Relaxed structures: InAlS3

In InAlS3, one Al atom in 6 was replaced by Si or Sn. All runs used one cell of 30 atoms, in which the atoms and the lattice relaxed.

Si substituting for Al in InAlS3 (R-3), 1 in 6, relaxed in PBEsol (VASP):
30
Lattice="3.1291 5.4198 0 3.1291 -5.4198 0 0 0 -17.1888" pbc="T T T"
Al 3.129 -1.807 -16.995
S 3.953 0.11 -15.831
S 1.248 1.941 -15.831
S 4.186 3.369 -15.831
In 0 0 -14.797
In 3.129 1.807 -13.843
S 2.304 -3.721 -12.815
S 5.2 -1.564 -12.815
S 1.884 -0.135 -12.815
Al 3.129 -1.807 -11.641
Al 0 0 -11.29
S 3.937 -3.504 -10.105
S 1.255 -1.658 -10.105
S 4.195 -0.258 -10.105
In 3.129 1.807 -9.136
In 3.129 -1.807 -8.107
S 1.965 0.259 -7.101
S 5.052 1.572 -7.101
S 2.371 3.589 -7.101
Si 0 0 -5.83
Al 3.129 1.807 -5.627
S 4.373 0.154 -4.382
S 1.076 1.555 -4.382
S 3.938 3.71 -4.382
In 3.129 -1.807 -3.314
In 0 0 -2.357
S 2.073 -3.37 -1.342
S 5.011 -1.94 -1.342
S 2.304 -0.11 -1.342
Al 3.129 1.807 -0.165

Sn substituting for Al in InAlS3 (R-3), 1 in 6, spin-polarized, relaxed in PBEsol (VASP):
30
Lattice="3.1692 5.4893 0 3.1692 -5.4893 0 0 0 -17.2394" pbc="T T T"
Al 3.169 -1.83 -17.004
S 4.003 0.118 -15.861
S 1.27 1.963 -15.861
S 4.234 3.408 -15.861
In 0 0 -14.867
In 3.169 1.83 -13.891
S 2.332 -3.773 -12.878
S 5.27 -1.583 -12.878
S 1.905 -0.133 -12.878
Al 3.169 -1.83 -11.73
Al 0 0 -11.373
S 3.995 -3.552 -10.191
S 1.265 -1.683 -10.191
S 4.248 -0.254 -10.191
In 3.169 1.83 -9.223
In 3.169 -1.83 -8.245
S 2.241 0.272 -7.198
S 4.982 1.804 -7.198
S 2.285 3.413 -7.198
Sn 0 0 -5.949
Al 3.169 1.83 -5.556
S 4.328 0.184 -4.255
S 1.165 1.649 -4.255
S 4.015 3.656 -4.255
In 3.169 -1.83 -3.244
In 0 0 -2.337
S 2.118 -3.421 -1.29
S 5.073 -1.944 -1.29
S 2.316 -0.124 -1.29
Al 3.169 1.83 -0.155
